Relaxed structures: CaMg2I6

One point defect at a time was put into a sheet of CaMg2I6: Mg vacancy; I vacancy (next to 3 Mg). The perfect cell has 27 atoms. Its lattice was held, and the atoms relaxed.

A sheet of CaMg2I6, relaxed in PBEsol (VASP):
27
Lattice="-12.6434 0 0 6.3217 -11.0398 0 0 0 16.5294" pbc="T T F"
I -6.322 -9.648 6.503
I -2.107 -9.648 6.503
I 2.107 -9.648 6.503
I -8.429 -6.124 6.621
I -4.214 -6.124 6.621
I 0 -6.124 6.621
I -10.536 -2.593 6.57
I -6.322 -2.593 6.57
I -2.107 -2.593 6.57
Mg -6.322 -7.312 8.265
Mg -2.107 -7.312 8.265
Mg 2.107 -7.312 8.265
Mg -8.429 -3.728 8.265
Mg -4.214 -3.728 8.265
Mg 0 -3.728 8.265
Ca -10.536 0 8.265
Ca -6.322 0 8.265
Ca -2.107 0 8.265
I -6.322 -4.915 9.908
I -2.107 -4.915 9.908
I 2.107 -4.915 9.908
I -4.214 -8.447 9.96
I 0 -8.447 9.96
I 4.214 -8.447 9.96
I -8.429 -1.392 10.026
I -4.214 -1.392 10.026
I 0 -1.392 10.026

A neutral Mg vacancy in a sheet of CaMg2I6, 27-atom cell, relaxed in PBEsol (VASP):
26
Lattice="-12.6434 0 0 6.3217 -11.0398 0 0 0 16.5294" pbc="T T F"
I -6.919 -2.27 5.972
I -6.415 -9.839 6.476
I 2.146 -9.674 6.527
I -10.849 -2.565 6.498
I -2.296 -9.444 6.629
I -2.091 -2.649 6.645
I -8.312 -6.182 6.715
I -0.03 -6.199 6.718
I -4.392 -6.039 7.086
Mg -8.593 -3.539 7.828
Ca -6.421 -0.096 8.009
Mg -6.394 -7.712 8.26
Mg 2.079 -7.345 8.314
Ca -2.204 -0.198 8.334
Ca -10.614 -0.062 8.313
Mg -0.124 -3.783 8.365
Mg -2.01 -7.309 8.594
I -4.9 -3.851 8.933
I 2.32 -4.897 9.803
I -8.427 -1.501 9.887
I 0.105 -8.708 9.999
I 4.199 -8.55 10.019
I -4.322 -8.521 10.104
I -0.039 -1.405 10.145
I -1.644 -5.155 10.305
I -4.527 -1.279 10.28

A neutral I vacancy (next to 3 Mg) in a sheet of CaMg2I6, 27-atom cell, spin-polarized, relaxed in PBEsol (VASP):
26
Lattice="-12.6434 0 0 6.3217 -11.0398 0 0 0 16.5294" pbc="T T F"
I 2.107 -9.627 6.44
I -6.279 -9.529 6.516
I -2.15 -9.529 6.516
I -8.401 -6.115 6.643
I -0.028 -6.115 6.643
I -6.307 -2.687 6.556
I -2.122 -2.687 6.556
I -10.536 -2.575 6.574
Ca -6.32 -0.023 8.17
Ca -2.109 -0.023 8.17
Ca -4.214 -11.008 8.257
Mg 2.107 -7.319 8.259
Mg -4.214 -3.926 8.263
Mg -8.431 -3.718 8.274
Mg 0.002 -3.718 8.274
Mg -6.331 -7.258 8.362
Mg -2.098 -7.258 8.362
I 0.024 -8.497 9.942
I 4.191 -8.497 9.942
I 2.107 -4.915 9.907
I -4.214 -1.425 9.92
I -4.214 -8.418 9.993
I -6.376 -4.904 10.008
I -2.053 -4.904 10.008
I -8.416 -1.36 9.993
I -0.013 -1.36 9.993
